Relaxed structures: HfPdSi

The amount of Ni in HfPdSi was varied, by putting it in place of one Pd atom in cells of 24 and 12 atoms. In each cell the atoms and the lattice relaxed.

HfPdSi (Pnma), relaxed in r2SCAN+rVV10+SOC (our DFT code):
{"group": "Pnma", "cell": {"a": 6.554, "b": 3.851, "c": 7.543}, "sites": [["Hf", "4c", 0.0274, 0.25, 0.8211], ["Pd", "4c", 0.1423, 0.25, 0.4381], ["Si", "4c", 0.241, 0.75, 0.6243]]}

HfPdSi (Pnma), relaxed in mBEEF (VASP):
{"group": "Pnma", "cell": {"a": 6.519, "b": 3.841, "c": 7.494}, "sites": [["Hf", "4c", 0.0267, 0.25, 0.8213], ["Pd", "4c", 0.1419, 0.25, 0.438], ["Si", "4c", 0.2404, 0.75, 0.6238]]}

HfPdSi (Pnma), relaxed in HISS+SOC (our DFT code):
{"group": "Pnma", "cell": {"a": 6.567, "b": 3.864, "c": 7.528}, "sites": [["Hf", "4c", 0.0268, 0.25, 0.8198], ["Pd", "4c", 0.1425, 0.25, 0.4384], ["Si", "4c", 0.2424, 0.75, 0.6239]]}

HfPdSi (Pnma), relaxed in HSE06 (VASP):
{"group": "Pnma", "cell": {"a": 6.562, "b": 3.866, "c": 7.536}, "sites": [["Hf", "4c", 0.0272, 0.25, 0.8198], ["Pd", "4c", 0.1427, 0.25, 0.4382], ["Si", "4c", 0.2426, 0.75, 0.6239]]}

Ni substituting for Pd in HfPdSi (Pnma), 12.5% Ni, relaxed in r2SCAN (our DFT code):
24
Lattice="-6.5574 3.8505 -0.0134 6.5574 3.8505 0.0134 -0.0156 3.8505 -7.5242" pbc="T T T"
Ni -2.376 8.664 -7.082
Pd 4.206 8.664 -7.06
Si 1.732 4.813 -6.593
Si 1.691 8.664 -6.589
Hf -0.19 6.739 -6.175
Hf -0.19 10.588 -6.175
Hf -3.455 6.748 -5.138
Hf 3.103 6.729 -5.125
Si -1.605 8.664 -4.783
Si -1.587 4.813 -4.696
Pd 0.927 4.813 -4.225
Pd 0.92 8.664 -4.225
Pd -0.951 2.877 -3.282
Pd -0.951 6.749 -3.282
Si 1.574 2.889 -2.829
Si 1.574 6.737 -2.829
Hf -3.11 4.813 -2.413
Hf 3.469 4.813 -2.419
Hf 0.162 0.963 -1.337
Hf 0.163 4.813 -1.333
Si -1.726 2.937 -0.885
Si -1.726 6.689 -0.885
Pd -4.2 2.901 -0.471
Pd 2.357 2.875 -0.458

Ni substituting for Pd in HfPdSi (Pnma), 12.5% Ni, relaxed in PBEsol (our DFT code):
24
Lattice="-6.5128 3.8332 -0.0122 6.5128 3.8332 0.0122 -0.0143 3.8332 -7.4886" pbc="T T T"
Ni -2.357 8.625 -7.049
Pd 4.178 8.625 -7.029
Si 1.725 4.791 -6.56
Si 1.684 8.625 -6.555
Hf -0.188 6.708 -6.149
Hf -0.188 10.541 -6.149
Hf -3.432 6.717 -5.109
Hf 3.081 6.7 -5.097
Si -1.589 8.625 -4.759
Si -1.572 4.791 -4.676
Pd 0.923 4.791 -4.202
Pd 0.915 8.625 -4.203
Pd -0.944 2.865 -3.272
Pd -0.944 6.718 -3.272
Si 1.559 2.876 -2.813
Si 1.559 6.707 -2.813
Hf -3.087 4.791 -2.404
Hf 3.447 4.791 -2.41
Hf 0.162 0.958 -1.328
Hf 0.163 4.791 -1.325
Si -1.716 2.923 -0.886
Si -1.716 6.66 -0.886
Pd -4.174 2.887 -0.466
Pd 2.339 2.863 -0.454

Ni substituting for Pd in HfPdSi (Pnma), 12.5% Ni, relaxed in r2SCAN+rVV10+SOC (our DFT code):
24
Lattice="-6.5322 3.8384 -0.0131 6.5322 3.8384 0.0131 -0.0153 3.8384 -7.5024" pbc="T T T"
Ni -2.367 8.636 -7.061
Pd 4.19 8.636 -7.04
Si 1.726 4.798 -6.573
Si 1.685 8.636 -6.568
Hf -0.189 6.718 -6.158
Hf -0.189 10.555 -6.158
Hf -3.442 6.726 -5.122
Hf 3.09 6.708 -5.109
Si -1.598 8.636 -4.77
Si -1.581 4.798 -4.683
Pd 0.924 4.798 -4.213
Pd 0.916 8.636 -4.213
Pd -0.947 2.868 -3.273
Pd -0.947 6.728 -3.273
Si 1.568 2.88 -2.819
Si 1.568 6.716 -2.819
Hf -3.097 4.798 -2.407
Hf 3.456 4.798 -2.413
Hf 0.162 0.96 -1.332
Hf 0.163 4.798 -1.328
Si -1.719 2.928 -0.884
Si -1.719 6.668 -0.884
Pd -4.184 2.892 -0.47
Pd 2.348 2.866 -0.457

Ni substituting for Pd in HfPdSi (Pnma), 12.5% Ni, relaxed in mBEEF (VASP):
24
Lattice="-6.499 3.8271 -0.0116 6.499 3.8271 0.0116 -0.0135 3.8271 -7.4572" pbc="T T T"
Ni -2.355 8.611 -7.017
Pd 4.167 8.611 -6.997
Si 1.719 4.784 -6.537
Si 1.681 8.611 -6.533
Hf -0.185 6.699 -6.123
Hf -0.185 10.523 -6.123
Hf -3.42 6.708 -5.088
Hf 3.079 6.687 -5.076
Si -1.568 4.784 -4.652
Si -1.583 8.611 -4.731
Pd 0.916 4.784 -4.188
Pd 0.912 8.611 -4.188
Pd -0.938 2.861 -3.253
Pd -0.938 6.707 -3.253
Si 1.557 2.872 -2.806
Si 1.557 6.696 -2.806
Hf -3.083 4.784 -2.393
Hf 3.433 4.784 -2.4
Hf 0.16 0.957 -1.323
Hf 0.156 4.784 -1.318
Si -1.712 2.916 -0.881
Si -1.712 6.652 -0.881
Pd -4.16 2.883 -0.465
Pd 2.339 2.857 -0.454

Ni substituting for Pd in HfPdSi (Pnma), 12.5% Ni, relaxed in HISS+SOC (our DFT code):
24
Lattice="-6.5428 3.8542 -0.0142 6.5428 3.8542 0.0142 -0.0166 3.8542 -7.4847" pbc="T T T"
Ni -2.369 8.672 -7.047
Pd 4.195 8.672 -7.022
Si 1.717 4.818 -6.565
Si 1.674 8.672 -6.556
Hf -0.185 6.744 -6.131
Hf -0.185 10.6 -6.131
Hf 3.098 6.736 -5.108
Hf -3.445 6.754 -5.122
Si -1.612 8.672 -4.755
Si -1.594 4.818 -4.668
Pd 0.924 4.818 -4.201
Pd 0.918 8.672 -4.2
Pd -0.949 2.881 -3.269
Pd -0.949 6.754 -3.269
Si 1.58 2.892 -2.817
Si 1.58 6.743 -2.817
Hf -3.106 4.818 -2.386
Hf 3.456 4.818 -2.395
Hf 0.158 0.964 -1.342
Hf 0.157 4.818 -1.337
Si -1.712 2.939 -0.879
Si -1.712 6.696 -0.879
Pd -4.191 2.902 -0.467
Pd 2.352 2.879 -0.453

Ni substituting for Pd in HfPdSi (Pnma), 12.5% Ni, relaxed in HSE06 (VASP):
24
Lattice="-6.5432 3.8546 -0.0133 6.5432 3.8546 0.0133 -0.0156 3.8546 -7.4937" pbc="T T T"
Ni -2.368 8.673 -7.054
Pd 4.197 8.673 -7.03
Si 1.715 4.818 -6.571
Si 1.674 8.673 -6.564
Hf -0.187 6.745 -6.14
Hf -0.187 10.601 -6.14
Hf 3.096 6.737 -5.113
Hf -3.447 6.754 -5.126
Si -1.612 8.673 -4.76
Si -1.595 4.818 -4.674
Pd 0.926 4.818 -4.207
Pd 0.92 8.673 -4.205
Pd -0.95 2.881 -3.272
Pd -0.95 6.756 -3.272
Si 1.582 2.893 -2.82
Si 1.582 6.744 -2.82
Hf -3.103 4.818 -2.391
Hf 3.459 4.818 -2.399
Hf 0.161 0.964 -1.342
Hf 0.16 4.818 -1.338
Si -1.71 2.939 -0.882
Si -1.71 6.698 -0.882
Pd -4.192 2.903 -0.468
Pd 2.351 2.879 -0.455

Ni substituting for Pd in HfPdSi (Pnma), 25% Ni, relaxed in r2SCAN (our DFT code):
12
Lattice="0 -3.8379 0 -6.5371 0 -0.0281 -0.0328 0 -7.4793" pbc="T T T"
Ni -2.38 -2.878 -7.055
Si -4.821 -2.878 -6.581
Hf -0.2 -0.959 -6.133
Hf -3.441 -0.959 -5.141
Si -1.609 -2.878 -4.753
Pd -5.627 -2.878 -4.224
Pd -0.963 -0.959 -3.252
Si -4.972 -0.959 -2.841
Hf -3.088 -2.878 -2.411
Hf -6.397 -2.878 -1.343
Si -1.743 -0.959 -0.833
Pd -4.179 -0.959 -0.477

Ni substituting for Pd in HfPdSi (Pnma), 25% Ni, relaxed in PBEsol (our DFT code):
12
Lattice="0 -3.8173 0 -6.4968 0 -0.0267 -0.0311 0 -7.4466" pbc="T T T"
Ni -2.362 -2.863 -7.024
Si -4.786 -2.863 -6.547
Hf -0.2 -0.954 -6.112
Hf -3.421 -0.954 -5.11
Si -1.593 -2.863 -4.731
Pd -5.59 -2.863 -4.202
Pd -0.955 -0.954 -3.244
Si -4.945 -0.954 -2.824
Hf -3.068 -2.863 -2.404
Hf -6.354 -2.863 -1.333
Si -1.735 -0.954 -0.838
Pd -4.158 -0.954 -0.47

Ni substituting for Pd in HfPdSi (Pnma), 25% Ni, relaxed in r2SCAN+rVV10+SOC (our DFT code):
12
Lattice="0 -3.8251 0 -6.5133 0 -0.0277 -0.0323 0 -7.4581" pbc="T T T"
Ni -2.37 -2.869 -7.035
Si -4.803 -2.869 -6.561
Hf -0.199 -0.956 -6.118
Hf -3.429 -0.956 -5.124
Si -1.603 -2.869 -4.74
Pd -5.606 -2.869 -4.212
Pd -0.959 -0.956 -3.244
Si -4.954 -0.956 -2.831
Hf -3.076 -2.869 -2.406
Hf -6.372 -2.869 -1.338
Si -1.737 -0.956 -0.832
Pd -4.165 -0.956 -0.475

Ni substituting for Pd in HfPdSi (Pnma), 25% Ni, relaxed in mBEEF (VASP):
12
Lattice="0 -3.8117 0 -6.4827 0 -0.0246 -0.0287 0 -7.4183" pbc="T T T"
Ni -2.357 -2.859 -6.988
Si -4.779 -2.859 -6.527
Hf -0.197 -0.953 -6.088
Hf -3.407 -0.953 -5.092
Si -1.588 -2.859 -4.703
Pd -5.58 -2.859 -4.189
Pd -0.948 -0.953 -3.227
Si -4.933 -0.953 -2.817
Hf -3.065 -2.859 -2.392
Hf -6.345 -2.859 -1.328
Si -1.729 -0.953 -0.836
Pd -4.142 -0.953 -0.468

Ni substituting for Pd in HfPdSi (Pnma), 25% Ni, relaxed in HSE06 (VASP):
12
Lattice="0 -3.8397 0 -6.5234 0 -0.0268 -0.0314 0 -7.4516" pbc="T T T"
Ni -2.369 -2.88 -7.027
Si -4.824 -2.88 -6.559
Hf -0.196 -0.96 -6.102
Hf -3.435 -0.96 -5.126
Si -1.615 -2.88 -4.732
Pd -5.612 -2.88 -4.206
Pd -0.962 -0.96 -3.244
Si -4.951 -0.96 -2.83
Hf -3.081 -2.88 -2.392
Hf -6.383 -2.88 -1.347
Si -1.729 -0.96 -0.834
Pd -4.171 -0.96 -0.472
